Crystal record: VSb3S8 (R-3m)

VSb3S8 was derived from VSb3Se8 (R-3m) by replacing Se by S.

r2SCAN+D3(BJ): meta-GGA DFT (VASP), gave the structure
rev-vdW-DF2: plane-wave DFT (VASP), relaxed for itself
PBEsol+SOC: plane-wave DFT (VASP), at the r2SCAN+D3(BJ) geometry
vdW-DF2: plane-wave DFT (VASP), relaxed for itself

Computing times, on virtual CPUs of a shared Intel Xeon server
Method | k-points | One run
r2SCAN+D3(BJ) (VASP) | 5×5×5 | not given
rev-vdW-DF2 (VASP) | 5×5×5 | not given
PBEsol+SOC (VASP) | 5×5×5 | not given
vdW-DF2 (VASP) | 5×5×5 | not given
r2SCAN+rVV10 (VASP) | 5×5×5 | not given
HSE06+D3(BJ) (VASP) | 3×3×3 | not given
PBEsol+DMFT (w2dynamics) | 6×6×6 | 8.2 min on 8 CPUs
One run is the wall time to compute the 12-atom cell from scratch, at fixed geometry with those k-points, plus any analysis of its bands, orbitals and charges, which differs between methods. DMFT's k-points and times are for primitive cells, which can have fewer atoms, and one run covers its bands and all the iterations of its loop.

r2SCAN+D3(BJ) tends to overstate a metal's moments. The formation energy's elemental references include the S8 molecule. vdW-DF2 is the second nonlocal van der Waals functional, made for molecules. The density of states is a broadened average over interpolated bands, and can be 20% or more from the value at the Fermi level itself. The spins were started parallel, and another order may lie lower.

The crystal is trigonal (R-3m). Its primitive cell in fractional coordinates:
a, b, c = 7.21, 7.21, 7.21 Å; α, β, γ = 60.43°, 60.43°, 60.43°
V 0 0 0
S 0.2453 0.2453 0.2453
S 0.7547 0.7547 0.7547
S 0.237 0.7636 0.237
S 0.763 0.2364 0.763
S 0.237 0.237 0.7636
S 0.763 0.763 0.2364
S 0.7636 0.237 0.237
S 0.2364 0.763 0.763
Sb 0.5 0.5 0
Sb 0 0.5 0.5
Sb 0.5 0 0.5

Method | Formation energy (eV/atom) | Spin moment per atom (μB) | Volume per atom (Å³) | Density of states within 0.4 eV of E_F (states/eV per atom)
r2SCAN+D3(BJ) | −0.501 | 0.16 | 22.30 | 0.26
rev-vdW-DF2 | −0.460 | 0.05 | 22.59 | 0.36
PBEsol+SOC | n/a | 0.11 | n/a | 0.32
vdW-DF2 | −0.412 | 0.05 | 25.37 | 0.43

It has no band gap in r2SCAN+D3(BJ), and the states at the Fermi level are mainly V d and S p. Dynamical mean-field theory (PBEsol+DMFT in w2dynamics; U = 4.9 eV and J = 0.64 eV on V d; a static U of 3 eV on S p and 2 eV on Sb p) describes the paramagnet at 600 K. Such results depend on U and J, and some true Mott insulators stay metals. The paramagnet is a bad metal, in which d electrons of V scatter too strongly to form quasiparticles, so it has no mass enhancement. It has unscreened d moments of up to 1.7 μB.